Relaxed structures: MgZnO2

In strained MgZnO2, one O atom in 16 (next to 2 Mg and 4 Zn) was replaced by N or F. All runs used one cell of 32 atoms, in which the atoms and the lattice normal to the strained plane relaxed.

MgZnO2 (Pmmn), under -2% of biaxial strain in the (010) plane, relaxed in PBEsol (VASP):
{"group": "Pmmn", "origin": 2, "cell": {"a": 2.948, "b": 4.322, "c": 5.867}, "sites": [["Mg", "2a", 0.25, 0.25, 0.373], ["O", "2b", 0.25, 0.75, 0.3812], ["O", "2b", 0.25, 0.75, 0.8716], ["Zn", "2a", 0.25, 0.25, 0.8736]]}

N substituting for O (next to 2 Mg and 4 Zn) in MgZnO2 (Pmmn), under -2% of biaxial strain in the (010) plane, 1 in 16, spin-polarized, relaxed in PBEsol (VASP):
{"group": "Fmm2", "cell": {"a": 8.639, "b": 11.792, "c": 11.735}, "sites": [["Mg", "8b", 0.25, 0.25, 0.3111], ["Mg", "8c", 0, 0.1242, 0.9387], ["Mg", "8c", 0, 0.1264, 0.4384], ["Mg", "8d", 0.2495, 0, 0.3117], ["N", "4a", 0, 0, 0.5674], ["O", "4a", 0, 0, 0.0608], ["O", "4a", 0, 0, 0.3164], ["O", "4a", 0, 0, 0.8184], ["O", "8c", 0, 0.2475, 0.0598], ["O", "8c", 0, 0.2478, 0.8138], ["O", "16e", 0.2459, 0.1251, 0.1896], ["O", "16e", 0.2497, 0.1254, 0.4341], ["Zn", "8b", 0.25, 0.25, 0.0619], ["Zn", "8c", 0, 0.1234, 0.6866], ["Zn", "8c", 0, 0.1246, 0.1876], ["Zn", "8d", 0.2437, 0, 0.5615]]}

F substituting for O (next to 2 Mg and 4 Zn) in MgZnO2 (Pmmn), under -2% of biaxial strain in the (010) plane, 1 in 16, relaxed in PBEsol (VASP):
{"group": "Fmm2", "cell": {"a": 8.814, "b": 11.792, "c": 11.735}, "sites": [["F", "4a", 0, 0, 0.5474], ["Mg", "8b", 0.25, 0.25, 0.312], ["Mg", "8c", 0, 0.1259, 0.9388], ["Mg", "8c", 0, 0.128, 0.435], ["Mg", "8d", 0.2496, 0, 0.8116], ["O", "4a", 0, 0, 0.0593], ["O", "4a", 0, 0, 0.3158], ["O", "4a", 0, 0, 0.8146], ["O", "8c", 0, 0.2475, 0.5613], ["O", "8c", 0, 0.2495, 0.3175], ["O", "16e", 0.2473, 0.1245, 0.6891], ["O", "16e", 0.2488, 0.1243, 0.4348], ["Zn", "8b", 0.25, 0.25, 0.0621], ["Zn", "8c", 0, 0.1256, 0.1888], ["Zn", "8c", 0, 0.13, 0.6939], ["Zn", "8d", 0.2358, 0, 0.0629]]}
